Relaxed structures: GaAlNAs

In GaAlNAs, one As atom in 9 was replaced by Ge or Se. All runs used one cell of 36 atoms, in which the atoms and the lattice relaxed.

Ge substituting for As in GaAlNAs (P3m1), 1 in 9, relaxed in PBE (VASP):
{"group": "R3m", "cell": {"a": 10.797, "c": 18.248}, "sites": [["Al", "9b", 0.11, 0.22, 0.3547], ["Al", "9b", 0.1107, 0.5553, 0.6841], ["Al", "9b", 0.1111, 0.2222, 0.6854], ["As", "3a", 0, 0, 0.6234], ["As", "3a", 0, 0, 0.9556], ["As", "18c", 0.0007, 0.3313, 0.289], ["Ga", "3a", 0, 0, 0.1525], ["Ga", "3a", 0, 0, 0.4875], ["Ga", "3a", 0, 0, 0.8196], ["Ga", "18c", 0.0007, 0.3325, 0.1528], ["Ge", "3a", 0, 0, 0.2855], ["N", "9b", 0.1084, 0.5542, 0.7875], ["N", "9b", 0.1099, 0.555, 0.4556], ["N", "9b", 0.1101, 0.5551, 0.1245]]}

Se substituting for As in GaAlNAs (P3m1), 1 in 9, relaxed in PBE (VASP):
{"group": "R3m", "cell": {"a": 10.93, "c": 17.991}, "sites": [["Al", "9b", 0.1061, 0.5531, 0.0185], ["Al", "9b", 0.1108, 0.2216, 0.0174], ["Al", "9b", 0.111, 0.5555, 0.3506], ["As", "3a", 0, 0, 0.6244], ["As", "3a", 0, 0, 0.9569], ["As", "18c", 0.0011, 0.3336, 0.957], ["Ga", "3a", 0, 0, 0.145], ["Ga", "3a", 0, 0, 0.4881], ["Ga", "3a", 0, 0, 0.8196], ["Ga", "18c", 0.0001, 0.335, 0.4865], ["N", "9b", 0.1095, 0.2189, 0.123], ["N", "9b", 0.1105, 0.221, 0.4561], ["N", "9b", 0.1109, 0.5554, 0.4558], ["Se", "3a", 0, 0, 0.2907]]}

Se substituting for As in GaAlNAs (P3m1), 1 in 9, relaxed in r2SCAN (VASP):
{"group": "R3m", "cell": {"a": 10.814, "c": 17.779}, "sites": [["Al", "9b", 0.1058, 0.5529, 0.0181], ["Al", "9b", 0.1107, 0.2215, 0.0172], ["Al", "9b", 0.1111, 0.5555, 0.3503], ["As", "3a", 0, 0, 0.6241], ["As", "3a", 0, 0, 0.9567], ["As", "18c", 0.0012, 0.3335, 0.9569], ["Ga", "3a", 0, 0, 0.1462], ["Ga", "3a", 0, 0, 0.4882], ["Ga", "3a", 0, 0, 0.8199], ["Ga", "18c", 0.0001, 0.3349, 0.4868], ["N", "9b", 0.1094, 0.2189, 0.1232], ["N", "9b", 0.1105, 0.2211, 0.456], ["N", "9b", 0.1107, 0.5554, 0.4559], ["Se", "3a", 0, 0, 0.2905]]}
